Relaxed structures: InGaTe2

Hydrostatic pressure was applied to InGaTe2. The atoms and the lattice relaxed at each pressure.

InGaTe2 (P4/mmm), relaxed in AM05 (VASP):
{"group": "P4/mmm", "cell": {"a": 4.249, "c": 6.017}, "sites": [["Ga", "1d", 0.5, 0.5, 0.5], ["In", "1a", 0, 0, 0], ["Te", "1b", 0, 0, 0.5], ["Te", "1c", 0.5, 0.5, 0]]}

InGaTe2 (P4/mmm), at 1.5 GPa, relaxed in r2SCAN (our DFT code):
{"group": "P4/mmm", "cell": {"a": 4.245, "c": 6.024}, "sites": [["Ga", "1d", 0.5, 0.5, 0.5], ["In", "1a", 0, 0, 0], ["Te", "1b", 0, 0, 0.5], ["Te", "1c", 0.5, 0.5, 0]]}

InGaTe2 (P4/mmm), at 1.5 GPa, relaxed in PBEsol (our DFT code):
{"group": "P4/mmm", "cell": {"a": 4.211, "c": 5.929}, "sites": [["Ga", "1d", 0.5, 0.5, 0.5], ["In", "1a", 0, 0, 0], ["Te", "1b", 0, 0, 0.5], ["Te", "1c", 0.5, 0.5, 0]]}

InGaTe2 (P4/mmm), at 1.5 GPa, relaxed in AM05 (VASP):
{"group": "P4/mmm", "cell": {"a": 4.212, "c": 5.949}, "sites": [["Ga", "1d", 0.5, 0.5, 0.5], ["In", "1a", 0, 0, 0], ["Te", "1b", 0, 0, 0.5], ["Te", "1c", 0.5, 0.5, 0]]}

InGaTe2 (P4/mmm), at 1.5 GPa, relaxed in r2SCAN+rVV10 (VASP):
{"group": "P4/mmm", "cell": {"a": 4.225, "c": 5.996}, "sites": [["Ga", "1d", 0.5, 0.5, 0.5], ["In", "1a", 0, 0, 0], ["Te", "1b", 0, 0, 0.5], ["Te", "1c", 0.5, 0.5, 0]]}

InGaTe2 (P4/mmm), at 3 GPa, relaxed in r2SCAN (our DFT code):
{"group": "P4/mmm", "cell": {"a": 4.216, "c": 5.95}, "sites": [["Ga", "1d", 0.5, 0.5, 0.5], ["In", "1a", 0, 0, 0], ["Te", "1b", 0, 0, 0.5], ["Te", "1c", 0.5, 0.5, 0]]}

InGaTe2 (P4/mmm), at 3 GPa, relaxed in PBEsol (our DFT code):
{"group": "P4/mmm", "cell": {"a": 4.178, "c": 5.878}, "sites": [["Ga", "1d", 0.5, 0.5, 0.5], ["In", "1a", 0, 0, 0], ["Te", "1b", 0, 0, 0.5], ["Te", "1c", 0.5, 0.5, 0]]}

InGaTe2 (P4/mmm), at 3 GPa, relaxed in AM05 (VASP):
{"group": "P4/mmm", "cell": {"a": 4.178, "c": 5.893}, "sites": [["Ga", "1d", 0.5, 0.5, 0.5], ["In", "1a", 0, 0, 0], ["Te", "1b", 0, 0, 0.5], ["Te", "1c", 0.5, 0.5, 0]]}

InGaTe2 (P4/mmm), at 3 GPa, relaxed in r2SCAN+rVV10 (VASP):
{"group": "P4/mmm", "cell": {"a": 4.195, "c": 5.934}, "sites": [["Ga", "1d", 0.5, 0.5, 0.5], ["In", "1a", 0, 0, 0], ["Te", "1b", 0, 0, 0.5], ["Te", "1c", 0.5, 0.5, 0]]}

InGaTe2 (P4/mmm), at 6 GPa, relaxed in r2SCAN (our DFT code):
{"group": "P4/mmm", "cell": {"a": 4.159, "c": 5.858}, "sites": [["Ga", "1d", 0.5, 0.5, 0.5], ["In", "1a", 0, 0, 0], ["Te", "1b", 0, 0, 0.5], ["Te", "1c", 0.5, 0.5, 0]]}

InGaTe2 (P4/mmm), at 6 GPa, relaxed in PBEsol (our DFT code):
{"group": "P4/mmm", "cell": {"a": 4.12, "c": 5.797}, "sites": [["Ga", "1d", 0.5, 0.5, 0.5], ["In", "1a", 0, 0, 0], ["Te", "1b", 0, 0, 0.5], ["Te", "1c", 0.5, 0.5, 0]]}

InGaTe2 (P4/mmm), at 6 GPa, relaxed in AM05 (VASP):
{"group": "P4/mmm", "cell": {"a": 4.12, "c": 5.806}, "sites": [["Ga", "1d", 0.5, 0.5, 0.5], ["In", "1a", 0, 0, 0], ["Te", "1b", 0, 0, 0.5], ["Te", "1c", 0.5, 0.5, 0]]}

InGaTe2 (P4/mmm), at 6 GPa, relaxed in r2SCAN+rVV10 (VASP):
{"group": "P4/mmm", "cell": {"a": 4.14, "c": 5.853}, "sites": [["Ga", "1d", 0.5, 0.5, 0.5], ["In", "1a", 0, 0, 0], ["Te", "1b", 0, 0, 0.5], ["Te", "1c", 0.5, 0.5, 0]]}
